PrSn3 (Fm-3m)

PrSn3 was modelled from YCd3 (Fm-3m) by replacing Cd by Sn, then replacing Y by Pr.

Structure relaxed by PBEsol in the program VASP. Relaxed separately: PBEsol+U (our DFT code; an effective U of 6 eV on Pr f and 6 eV on Sm f (orthogonalised atomic orbitals)) and the machine-learned potential SevenNet-l3i5.

Computing times, on virtual CPUs of a shared Intel Xeon (Granite Rapids) server
Method | k-points | One run
PBEsol (VASP) | 8×8×8 | not given
PBEsol+U (our DFT code) | 8×8×8 | 64 s on 1 CPU
SevenNet-l3i5 | n/a | under 1 s on 1 CPU
One run is the wall time to compute the 4-atom cell from scratch, at fixed geometry with those k-points, plus any analysis of its bands, orbitals and charges, which differs between methods.

A machine-learned potential finds that this structure, once disturbed, distorts and gains at least 210 meV per atom. The density of states is a broadened average over interpolated bands, and can be 20% or more from the value at the Fermi level itself. PBEsol: Without U the 4f levels lie too near the Fermi level. PBEsol+U: An open 4f shell can settle in one of several states, which need not be the lowest. Bulk PrSn3 was computed with parallel spins. At its relaxed geometry under PBEsol, one antiparallel start ends within 15 meV per magnetic atom, so the true order is left open.

Property | PBEsol | PBEsol+U | SevenNet-l3i5
Formation energy (eV/atom) | −0.279 | n/a | −0.255
Spin moment per atom (μB) | 0.59 | 0.61 | n/a
Volume per atom (Å³) | 27.05 | 27.88 | 29.45
Density of states at E_F (states/eV per atom) | 2.39 | 2.21 | n/a

It has no band gap in PBEsol, and the states at the Fermi level are mainly Pr f.

A sample of this composition has been made, with a cell that fits Pm-3m (quoted by Shafiq et al., 2015).

At 0 K, SevenNet-l3i5 finds it unstable against strain.

data_PrSn3
_symmetry_space_group_name_H-M 'Fm-3m'
_symmetry_Int_Tables_number 225
_cell_length_a 7.564
_cell_length_b 7.564
_cell_length_c 7.564
_cell_angle_alpha 90
_cell_angle_beta 90
_cell_angle_gamma 90
loop_
_atom_site_label
_atom_site_fract_x
_atom_site_fract_y
_atom_site_fract_z
Pr1 0 0 0
Sn1 0 0 0.5
Sn2 0.25 0.25 0.25